Relaxed structures: Hf3SiO8

Biaxial strain was applied to Hf3SiO8 in the (100) plane. Positive strain is tensile. Indices refer to the conventional cell of the ordered crystal (Immm). On the tetragonal axes of the simpler crystal in which Hf and Si aren't told apart, (100) is of the type {001}. The atoms and the rest of the lattice relaxed, so that the only stress is the imposed one.

Hf3SiO8 (Immm), relaxed in LAK (VASP):
{"group": "Immm", "cell": {"a": 6.205, "b": 6.598, "c": 6.663}, "sites": [["Hf", "2b", 0, 0.5, 0.5], ["Hf", "4f", 0.2491, 0.5, 0], ["O", "4i", 0, 0, 0.29], ["O", "4j", 0, 0.5, 0.1989], ["O", "8n", 0.2168, 0.183, 0], ["Si", "2a", 0, 0, 0]]}

Hf3SiO8 (Immm), -0.75% biaxial strain in the (100) plane, relaxed in r2SCAN (VASP):
{"group": "Immm", "cell": {"a": 6.203, "b": 6.514, "c": 6.577}, "sites": [["Hf", "2b", 0, 0.5, 0.5], ["Hf", "4f", 0.2497, 0.5, 0], ["O", "4i", 0, 0, 0.2886], ["O", "4j", 0, 0.5, 0.1982], ["O", "8n", 0.2173, 0.1837, 0], ["Si", "2a", 0, 0, 0]]}

Hf3SiO8 (Immm), -0.75% biaxial strain in the (100) plane, relaxed in PBEsol (VASP):
{"group": "Immm", "cell": {"a": 6.197, "b": 6.509, "c": 6.576}, "sites": [["Hf", "2b", 0, 0.5, 0.5], ["Hf", "4f", 0.25, 0, 0.5], ["O", "4i", 0, 0, 0.2887], ["O", "4j", 0, 0.5, 0.198], ["O", "8n", 0.2178, 0.1841, 0], ["Si", "2a", 0, 0, 0]]}

Hf3SiO8 (Immm), -0.75% biaxial strain in the (100) plane, relaxed in LAK (VASP):
{"group": "Immm", "cell": {"a": 6.232, "b": 6.549, "c": 6.613}, "sites": [["Hf", "2b", 0, 0.5, 0.5], ["Hf", "4f", 0.2493, 0.5, 0], ["O", "4i", 0, 0, 0.2892], ["O", "4j", 0, 0.5, 0.1985], ["O", "8n", 0.2167, 0.1832, 0], ["Si", "2a", 0, 0, 0]]}

Hf3SiO8 (Immm), -1.5% biaxial strain in the (100) plane, relaxed in r2SCAN (VASP):
{"group": "Immm", "cell": {"a": 6.232, "b": 6.465, "c": 6.527}, "sites": [["Hf", "2b", 0, 0.5, 0.5], ["Hf", "4f", 0.2499, 0.5, 0], ["O", "4i", 0, 0, 0.2882], ["O", "4j", 0, 0.5, 0.1977], ["O", "8n", 0.2172, 0.1837, 0], ["Si", "2a", 0, 0, 0]]}

Hf3SiO8 (Immm), -1.5% biaxial strain in the (100) plane, relaxed in PBEsol (VASP):
{"group": "Immm", "cell": {"a": 6.227, "b": 6.46, "c": 6.526}, "sites": [["Hf", "2b", 0, 0.5, 0.5], ["Hf", "4f", 0.2498, 0, 0.5], ["O", "4i", 0, 0, 0.2883], ["O", "4j", 0, 0.5, 0.1975], ["O", "8n", 0.2176, 0.184, 0], ["Si", "2a", 0, 0, 0]]}

Hf3SiO8 (Immm), -1.5% biaxial strain in the (100) plane, relaxed in LAK (VASP):
{"group": "Immm", "cell": {"a": 6.261, "b": 6.499, "c": 6.563}, "sites": [["Hf", "2b", 0, 0.5, 0.5], ["Hf", "4f", 0.2495, 0.5, 0], ["O", "4i", 0, 0, 0.2887], ["O", "4j", 0, 0.5, 0.1981], ["O", "8n", 0.2166, 0.1833, 0], ["Si", "2a", 0, 0, 0]]}

Hf3SiO8 (Immm), -2.25% biaxial strain in the (100) plane, relaxed in r2SCAN (VASP):
{"group": "Immm", "cell": {"a": 6.263, "b": 6.416, "c": 6.478}, "sites": [["Hf", "2b", 0, 0.5, 0.5], ["Hf", "4f", 0.2498, 0, 0.5], ["O", "4i", 0, 0, 0.288], ["O", "4j", 0, 0.5, 0.1972], ["O", "8n", 0.217, 0.1836, 0], ["Si", "2a", 0, 0, 0]]}

Hf3SiO8 (Immm), -2.25% biaxial strain in the (100) plane, relaxed in PBEsol (VASP):
{"group": "Immm", "cell": {"a": 6.259, "b": 6.41, "c": 6.477}, "sites": [["Hf", "2b", 0, 0.5, 0.5], ["Hf", "4f", 0.2495, 0, 0.5], ["O", "4i", 0, 0, 0.2882], ["O", "4j", 0, 0.5, 0.1969], ["O", "8n", 0.2174, 0.1838, 0], ["Si", "2a", 0, 0, 0]]}

Hf3SiO8 (Immm), -2.25% biaxial strain in the (100) plane, relaxed in LAK (VASP):
{"group": "Immm", "cell": {"a": 6.291, "b": 6.45, "c": 6.513}, "sites": [["Hf", "2b", 0, 0.5, 0.5], ["Hf", "4f", 0.2498, 0.5, 0], ["O", "4i", 0, 0, 0.2883], ["O", "4j", 0, 0.5, 0.1976], ["O", "8n", 0.2165, 0.1833, 0], ["Si", "2a", 0, 0, 0]]}

Hf3SiO8 (Immm), -2.25% biaxial strain in the (100) plane, other dimensions held, relaxed in r2SCAN (VASP):
{"group": "Immm", "cell": {"a": 6.175, "b": 6.416, "c": 6.478}, "sites": [["Hf", "2b", 0, 0.5, 0.5], ["Hf", "4f", 0.2494, 0, 0.5], ["O", "4i", 0, 0, 0.2867], ["O", "4j", 0, 0.5, 0.1977], ["O", "8n", 0.2171, 0.1841, 0], ["Si", "2a", 0, 0, 0]]}

Hf3SiO8 (Immm), -2.25% biaxial strain in the (100) plane, other dimensions held, relaxed in PBEsol (VASP):
{"group": "Immm", "cell": {"a": 6.169, "b": 6.41, "c": 6.477}, "sites": [["Hf", "2b", 0, 0.5, 0.5], ["Hf", "4f", 0.2491, 0, 0.5], ["O", "4i", 0, 0, 0.2868], ["O", "4j", 0, 0.5, 0.1975], ["O", "8n", 0.2175, 0.1844, 0], ["Si", "2a", 0, 0, 0]]}

Hf3SiO8 (Immm), -2.25% biaxial strain in the (100) plane, other dimensions held, relaxed in LAK (VASP):
{"group": "Immm", "cell": {"a": 6.205, "b": 6.45, "c": 6.513}, "sites": [["Hf", "2b", 0, 0.5, 0.5], ["Hf", "4f", 0.2498, 0, 0.5], ["O", "4i", 0, 0, 0.287], ["O", "4j", 0, 0.5, 0.1981], ["O", "8n", 0.2166, 0.1837, 0], ["Si", "2a", 0, 0, 0]]}
